Relaxed structures from a DFT study of Sn on Hf's site in HfO2 (P21/c); neutral

They can include metastable forms, forms that only their symmetry keeps from distorting, and reference structures, such as a clean host or a free molecule. Many lattices were held, and may come from another functional.

A supercell with the defect (23 Hf, 48 O and 1 Sn atoms), relaxed in r2SCAN:
72
Lattice="5.95 -5.1583 -5.2013 5.95 5.1583 -5.2013 9.3195 0 5.1823" pbc="T T T"
Sn 12.811 0.178 -8.847
O 11.233 1.305 -7.934
O 11.727 -1.337 -7.695
O 8.436 0.863 -6.985
O 13.54 0.854 -6.973
Hf 10.145 -0.223 -6.718
Hf 15.267 -0.218 -6.712
Hf 7.255 -2.803 -6.291
Hf 7.269 2.37 -6.282
O 8.98 -1.731 -6.009
O 14.082 -1.725 -6.021
O 8.985 3.437 -6.015
O 10.791 1.248 -5.33
O 15.881 1.252 -5.315
O 11.281 -1.256 -5.097
O 6.196 -1.233 -5.096
O 16.389 -1.249 -5.102
O 6.195 3.948 -5.079
O 7.976 -3.439 -4.399
O 8.001 1.726 -4.391
O 13.087 1.728 -4.393
Hf 9.705 -2.376 -4.122
Hf 14.814 -2.363 -4.135
Hf 9.728 2.788 -4.131
Hf 14.808 2.798 -4.127
Hf 6.835 0.218 -3.685
Hf 11.927 0.209 -3.696
Hf 17.018 0.22 -3.694
O 8.553 -0.855 -3.42
O 13.648 -0.855 -3.428
O 18.729 -0.865 -3.42
O 8.594 4.296 -3.408
O 10.357 -3.829 -2.715
O 5.268 1.33 -2.712
O 10.363 1.325 -2.726
O 15.452 1.331 -2.723
O 5.767 -1.339 -2.496
O 10.856 -1.331 -2.502
O 15.945 -1.328 -2.509
O 10.866 3.825 -2.498
O 12.65 -4.303 -1.802
O 2.483 0.856 -1.795
O 7.571 0.852 -1.792
O 12.663 0.854 -1.804
Hf 4.199 -0.216 -1.526
Hf 9.293 -0.215 -1.53
Hf 14.383 -0.211 -1.535
Hf 6.413 -2.792 -1.088
Hf 11.496 -2.789 -1.092
Hf 6.412 2.359 -1.08
Hf 11.504 2.36 -1.098
O 8.13 -1.723 -0.82
O 13.211 -1.715 -0.831
O 13.23 3.433 -0.83
O 14.988 -3.874 -0.173
O 4.84 1.247 -0.114
O 9.935 1.252 -0.131
O 15.02 1.268 -0.13
O 5.341 -1.252 0.1
O 10.426 -1.25 0.099
O 12.232 -3.434 0.799
O 7.143 1.724 0.807
O 12.234 1.721 0.792
Hf 13.961 -2.37 1.053
Hf 13.945 2.796 1.063
Hf 5.972 0.215 1.507
Hf 11.071 0.212 1.5
O 12.788 -0.859 1.767
O 7.694 -0.85 1.77
O 9.503 1.327 2.459
O 9.994 -1.328 2.699
Hf 8.425 -0.198 3.663

A supercell with the defect (47 Hf, 96 O and 1 Sn atoms), relaxed in r2SCAN:
144
Lattice="-4.2297 10.3166 -5.1886 -4.2297 -10.3166 -5.1886 -6.8102 0 10.3962" pbc="T T T"
Sn -7.548 0.178 -8.824
O -8.631 -1.336 -7.674
O -6.837 -4.303 -6.968
O -6.82 0.854 -6.945
Hf -10.212 -0.216 -6.697
Hf -7.995 -2.796 -6.258
Hf -7.995 2.367 -6.262
O -6.276 -1.726 -5.995
O -6.28 3.437 -5.996
O -4.508 -9.038 -5.338
O -4.478 -3.905 -5.298
O -9.568 1.253 -5.301
O -4.475 1.254 -5.292
O -4.476 6.421 -5.298
O -9.073 -1.249 -5.075
O -7.266 -3.432 -4.366
O -7.271 1.732 -4.364
O -7.271 6.886 -4.369
Hf -5.54 -7.529 -4.117
Hf -10.637 -2.367 -4.101
Hf -5.545 -2.365 -4.104
Hf -5.548 2.799 -4.104
Hf -5.554 7.954 -4.107
Hf -8.429 -4.947 -3.666
Hf -3.343 -4.945 -3.673
Hf -8.431 0.215 -3.667
Hf -3.342 0.219 -3.67
Hf -8.436 5.373 -3.665
Hf -3.343 5.378 -3.672
O -6.709 -6.013 -3.405
O -11.801 -0.857 -3.398
O -6.71 -0.851 -3.404
O -6.713 4.309 -3.402
O -4.894 -9.008 -2.718
O -9.997 -3.83 -2.694
O -4.906 -3.831 -2.699
O -9.997 1.328 -2.698
O -4.913 1.333 -2.698
O -4.911 6.491 -2.698
O -4.415 -6.499 -2.483
O -9.501 -1.331 -2.477
O -4.411 -1.33 -2.481
O -9.503 3.827 -2.474
O -4.413 3.832 -2.482
O -7.698 -4.308 -1.772
O -2.61 -4.308 -1.776
O -7.702 0.849 -1.77
O -12.787 0.853 -1.775
O -2.618 0.853 -1.78
O -7.701 6.011 -1.772
Hf -5.978 -5.376 -1.512
Hf -11.068 -0.215 -1.505
Hf -5.978 -0.214 -1.509
Hf -5.979 4.946 -1.509
Hf -8.86 -2.794 -1.07
Hf -3.771 -2.794 -1.075
Hf -8.864 2.363 -1.067
Hf -3.777 2.368 -1.073
Hf -8.866 7.52 -1.068
O -7.143 -6.883 -0.805
O -12.229 -1.725 -0.799
O -7.138 -1.729 -0.807
O -2.04 -1.731 -0.815
O -7.144 3.432 -0.806
O -2.059 3.439 -0.815
O -7.142 8.587 -0.807
O -10.425 -3.912 -0.099
O -5.338 -3.909 -0.103
O -10.429 1.246 -0.096
O -5.342 1.249 -0.102
O -10.43 6.403 -0.095
O -5.335 6.407 -0.101
O -9.93 -6.408 0.119
O -4.842 -6.407 0.116
O -9.927 -1.252 0.121
O -4.839 -1.249 0.115
O -9.939 3.902 0.125
O -4.845 3.909 0.115
O -8.126 -8.595 0.819
O -13.218 -3.429 0.83
O -8.128 -3.434 0.826
O -13.24 1.719 0.822
O -8.13 1.725 0.826
O -3.043 1.728 0.818
O -8.129 6.881 0.825
Hf -6.407 -7.524 1.086
Hf -11.49 -2.371 1.091
Hf -6.406 -2.366 1.088
Hf -11.512 2.782 1.098
Hf -6.41 2.793 1.087
Hf -9.291 -4.947 1.528
Hf -9.292 0.213 1.528
Hf -4.203 0.216 1.521
Hf -9.297 5.369 1.527
O -7.574 -6.019 1.796
O -12.625 -0.86 1.81
O -7.57 -0.853 1.79
O -2.485 -0.857 1.79
O -12.664 4.302 1.802
O -7.574 4.305 1.791
O -10.855 -3.831 2.501
O -5.772 -3.831 2.497
O -10.854 1.328 2.505
O -5.767 1.329 2.494
O -10.858 6.487 2.501
O -10.366 -6.489 2.715
O -10.355 -1.334 2.723
O -5.272 -1.331 2.714
O -10.365 3.828 2.72
O -5.273 3.828 2.711
O -10.365 8.986 2.723
O -8.56 -4.312 3.425
O -8.559 0.851 3.425
O -3.464 0.857 3.414
O -8.559 6.014 3.422
Hf -11.927 -5.373 3.691
Hf -6.841 -5.382 3.691
Hf -11.903 -0.218 3.71
Hf -6.838 -0.217 3.685
Hf -11.926 4.947 3.692
Hf -6.836 4.944 3.682
Hf -9.733 -7.962 4.119
Hf -9.718 -2.8 4.127
Hf -9.721 2.368 4.126
Hf -4.634 2.364 4.118
Hf -9.717 7.525 4.125
O -8.009 -6.892 4.399
O -7.998 -1.731 4.388
O -8.001 3.434 4.386
O -6.197 1.249 5.087
O -10.795 -6.399 5.313
O -5.703 -1.252 5.311
O -10.785 -1.249 5.321
O -10.792 3.917 5.317
O -10.794 9.102 5.326
O -8.988 -3.434 6.023
O -8.99 1.731 6.021
Hf -7.269 -2.363 6.286
Hf -7.268 2.797 6.28
Hf -5.061 0.214 6.714
O -8.432 -0.849 6.98
O -8.433 4.309 6.984
O -6.627 1.327 7.675
Hf -7.702 -0.201 8.877

A supercell with the defect (23 Hf, 48 O and 1 Sn atoms), relaxed in HSE06:
72
Lattice="5.9533 -5.1465 -5.1997 5.9533 5.1465 -5.1997 9.3196 0 5.1751" pbc="T T T"
Sn 12.822 0.175 -8.841
O 11.251 1.295 -7.939
O 11.725 -1.334 -7.689
O 8.451 0.875 -6.998
O 13.554 0.863 -6.985
Hf 10.148 -0.225 -6.718
Hf 15.271 -0.219 -6.713
Hf 7.26 -2.797 -6.289
Hf 7.277 2.364 -6.278
O 8.974 -1.714 -5.992
O 14.078 -1.709 -6.007
O 8.981 3.442 -5.999
O 10.804 1.246 -5.333
O 15.894 1.25 -5.318
O 11.276 -1.257 -5.094
O 6.191 -1.23 -5.093
O 16.387 -1.248 -5.102
O 6.194 3.946 -5.069
O 7.985 -3.451 -4.413
O 8.014 1.706 -4.405
O 13.101 1.709 -4.408
Hf 9.705 -2.373 -4.124
Hf 14.818 -2.359 -4.139
Hf 9.731 2.78 -4.133
Hf 14.81 2.791 -4.13
Hf 6.84 0.217 -3.683
Hf 11.933 0.207 -3.696
Hf 17.025 0.219 -3.695
O 8.546 -0.871 -3.405
O 13.643 -0.868 -3.416
O 18.725 -0.879 -3.409
O 8.585 4.269 -3.394
O 10.366 -3.825 -2.719
O 5.279 1.323 -2.713
O 10.375 1.319 -2.731
O 15.465 1.325 -2.728
O 5.761 -1.338 -2.495
O 10.85 -1.328 -2.502
O 15.941 -1.324 -2.512
O 10.862 3.817 -2.498
O 12.661 -4.279 -1.82
O 2.494 0.867 -1.809
O 7.582 0.863 -1.807
O 12.676 0.866 -1.822
Hf 4.199 -0.218 -1.528
Hf 9.294 -0.216 -1.534
Hf 14.385 -0.211 -1.541
Hf 6.418 -2.788 -1.088
Hf 11.5 -2.783 -1.093
Hf 6.415 2.352 -1.079
Hf 11.511 2.354 -1.099
O 8.123 -1.706 -0.808
O 13.202 -1.695 -0.82
O 13.227 3.439 -0.818
O 14.993 -3.856 -0.188
O 4.848 1.244 -0.117
O 9.947 1.25 -0.137
O 15.032 1.27 -0.137
O 5.335 -1.252 0.1
O 10.42 -1.25 0.098
O 12.244 -3.441 0.779
O 7.153 1.705 0.79
O 12.248 1.703 0.773
Hf 13.964 -2.367 1.043
Hf 13.948 2.79 1.057
Hf 5.974 0.213 1.506
Hf 11.077 0.21 1.496
O 7.686 -0.862 1.781
O 12.782 -0.873 1.776
O 9.513 1.321 2.449
O 9.987 -1.324 2.698
Hf 8.425 -0.195 3.656

A supercell with the defect (23 Hf, 48 O and 1 Sn atoms), relaxed in PBEsol:
72
Lattice="5.9388 -5.1564 -5.1834 5.9388 5.1564 -5.1834 9.2859 0 5.1461" pbc="T T T"
Sn 12.781 0.186 -8.826
O 11.198 1.312 -7.892
O 11.703 -1.343 -7.681
O 8.408 0.84 -6.943
O 13.501 0.835 -6.934
Hf 10.129 -0.228 -6.699
Hf 15.237 -0.223 -6.697
Hf 7.238 -2.805 -6.269
Hf 7.249 2.362 -6.259
O 8.972 -1.751 -6.009
O 14.058 -1.745 -6.028
O 8.975 3.414 -6.016
O 10.76 1.244 -5.305
O 15.835 1.248 -5.299
O 11.262 -1.254 -5.095
O 6.19 -1.234 -5.088
O 16.354 -1.248 -5.105
O 6.185 3.938 -5.077
O 7.953 -3.408 -4.371
O 7.972 1.746 -4.36
O 13.045 1.747 -4.369
Hf 9.692 -2.368 -4.115
Hf 14.781 -2.358 -4.134
Hf 9.71 2.79 -4.125
Hf 14.775 2.801 -4.127
Hf 6.814 0.222 -3.674
Hf 11.892 0.214 -3.691
Hf 16.968 0.224 -3.694
O 8.545 -0.833 -3.432
O 13.623 -0.834 -3.446
O 18.687 -0.845 -3.445
O 8.591 4.318 -3.422
O 10.326 -3.824 -2.704
O 5.25 1.33 -2.695
O 10.331 1.327 -2.715
O 15.403 1.333 -2.719
O 5.76 -1.34 -2.5
O 10.834 -1.333 -2.512
O 15.908 -1.33 -2.525
O 10.842 3.821 -2.508
O 12.605 -4.324 -1.79
O 2.467 0.835 -1.772
O 7.541 0.831 -1.775
O 12.617 0.831 -1.791
Hf 4.194 -0.222 -1.523
Hf 9.273 -0.221 -1.535
Hf 14.349 -0.218 -1.546
Hf 6.389 -2.797 -1.089
Hf 11.459 -2.794 -1.099
Hf 6.39 2.352 -1.082
Hf 11.465 2.352 -1.106
O 13.186 -1.74 -0.862
O 13.201 3.408 -0.861
O 8.117 -1.743 -0.844
O 14.945 -3.885 -0.174
O 4.82 1.243 -0.11
O 9.899 1.247 -0.131
O 14.97 1.259 -0.137
O 5.331 -1.249 0.084
O 10.403 -1.248 0.076
O 12.185 -3.412 0.798
O 7.111 1.743 0.813
O 12.185 1.739 0.792
Hf 13.923 -2.363 1.032
Hf 13.907 2.797 1.041
Hf 5.946 0.22 1.494
Hf 11.03 0.216 1.481
O 7.678 -0.83 1.734
O 12.759 -0.838 1.725
O 9.464 1.329 2.447
O 9.967 -1.332 2.663
Hf 8.401 -0.207 3.632
